Relaxed structures: WSi2

Films of WSi2 with (110) faces were cut to different thicknesses. Each has the bulk's composition, and bare surfaces. The in-plane lattice was held at the bulk's, and all atoms relaxed.

The (110) surface of WSi2 (I4/mmm), 6.8 Å film, relaxed in PBEsol (VASP):
9
Lattice="4.519 0.0002 0 -2.2477 3.9203 0 0 0 17.5308" pbc="T T F"
Si 3.42 0.637 6.453
Si -1.149 3.284 6.453
W 1.136 1.96 6.628
W 0 0 8.765
Si 2.259 1.31 8.765
Si 0.013 2.611 8.765
W 1.136 1.96 10.903
Si 3.42 0.637 11.078
Si -1.149 3.284 11.078

The (110) surface of WSi2 (I4/mmm), 9.1 Å film, relaxed in PBEsol (VASP):
12
Lattice="4.519 0.0002 0 -2.2477 3.9203 0 0 0 19.7961" pbc="T T F"
Si 3.426 0.633 6.448
Si -1.155 3.287 6.448
W 1.136 1.96 6.625
W 0 0 8.782
Si 2.262 1.308 8.752
Si 0.009 2.613 8.752
Si 3.392 0.653 11.044
W 1.136 1.96 11.014
Si -1.121 3.268 11.044
W 0 0 13.171
Si 2.228 1.327 13.349
Si 0.043 2.593 13.349

The (110) surface of WSi2 (I4/mmm), 11.3 Å film, relaxed in PBEsol (VASP):
15
Lattice="4.519 0.0002 0 -2.2477 3.9203 0 0 0 22.0615" pbc="T T F"
Si 3.426 0.633 6.459
Si -1.155 3.287 6.459
W 1.136 1.96 6.613
Si 2.257 1.311 8.745
Si 0.014 2.61 8.745
W 0 0 8.795
Si 3.388 0.656 11.031
W 1.136 1.96 11.031
Si -1.116 3.265 11.031
W 0 0 13.266
Si 2.257 1.311 13.316
Si 0.014 2.61 13.316
W 1.136 1.96 15.448
Si 3.426 0.633 15.602
Si -1.155 3.287 15.602

The (110) surface of WSi2 (I4/mmm), 13.6 Å film, relaxed in PBEsol (VASP):
18
Lattice="4.519 0.0002 0 -2.2477 3.9203 0 0 0 24.3269" pbc="T T F"
Si 3.427 0.633 6.458
Si -1.156 3.288 6.458
W 1.136 1.96 6.613
Si 2.257 1.311 8.742
Si 0.015 2.61 8.742
W 0 0 8.796
Si 3.392 0.653 11.027
W 1.136 1.96 11.039
Si -1.12 3.267 11.027
W 0 0 13.288
Si 2.263 1.307 13.3
Si 0.008 2.613 13.3
W 1.136 1.96 15.531
Si 3.398 0.65 15.585
Si -1.127 3.271 15.585
W 0 0 17.714
Si 2.227 1.328 17.869
Si 0.044 2.593 17.869
